Relaxed structures: GeTa4C4Sn

Shear strain was applied to GeTa4C4Sn between [11-20] and [1-100]. The strain is the decrease of the right angle between them, in hundredths of a radian. Indices refer to the conventional cell of the ordered crystal (P3m1). Only the atoms relaxed in the strained cells.

GeTa4C4Sn (P3m1), unstable to distortion according to a learned potential, relaxed in PBEsol (VASP):
{"group": "P3m1", "cell": {"a": 3.534, "c": 14.464}, "sites": [["C", "1a", 0, 0, 0.9725], ["C", "1b", "1/3", "2/3", 0.1319], ["C", "1b", "1/3", "2/3", 0.8194], ["C", "1c", "2/3", "1/3", 0.3025], ["Ge", "1a", 0, 0, 0.5432], ["Sn", "1a", 0, 0, 0.359], ["Ta", "1a", 0, 0, 0.819], ["Ta", "1b", "1/3", "2/3", 0.6705], ["Ta", "1b", "1/3", "2/3", 0.9712], ["Ta", "1c", "2/3", "1/3", 0.1607]]}

GeTa4C4Sn (P3m1), +1.12% shear strain between [11-20] and [1-100], relaxed in PBEsol (VASP):
10
Lattice="1.7842 3.0705 0 1.7499 -3.0508 0 0 0 -14.4641" pbc="T T T"
C 3.523 0.02 -14.067
Ta 1.761 -1.011 -14.048
C 1.764 -1.011 -11.851
Ta 3.524 0.02 -11.846
Ta 1.77 -1.011 -9.698
Ge 3.518 0.023 -7.857
Sn 0.012 0 -5.193
C 1.778 1.03 -4.376
Ta 1.782 1.03 -2.325
C 1.762 -1.011 -1.908

GeTa4C4Sn (P3m1), +2.25% shear strain between [11-20] and [1-100], relaxed in PBEsol (VASP):
10
Lattice="1.8015 3.0805 0 1.7326 -3.0408 0 0 0 -14.4641" pbc="T T T"
C 3.51 0.042 -14.068
Ta 1.756 -1.001 -14.048
C 1.761 -1.002 -11.85
Ta 3.512 0.04 -11.848
Ta 1.772 -1.002 -9.697
Ge 3.502 0.045 -7.857
Sn 0.026 -0.001 -5.193
C 1.789 1.039 -4.375
Ta 1.797 1.039 -2.324
C 1.757 -1.001 -1.908

GeTa4C4Sn (P3m1), +3.38% shear strain between [11-20] and [1-100], relaxed in PBEsol (VASP):
10
Lattice="1.8188 3.0905 0 1.7153 -3.0308 0 0 0 -14.4641" pbc="T T T"
C 3.498 0.063 -14.068
Ta 1.75 -0.991 -14.05
Ta 3.5 0.061 -11.851
C 1.757 -0.994 -11.849
Ta 1.776 -0.994 -9.697
Ge 3.486 0.069 -7.856
Sn 0.039 -0.002 -5.192
C 1.801 1.049 -4.374
Ta 1.812 1.048 -2.323
C 1.752 -0.992 -1.908
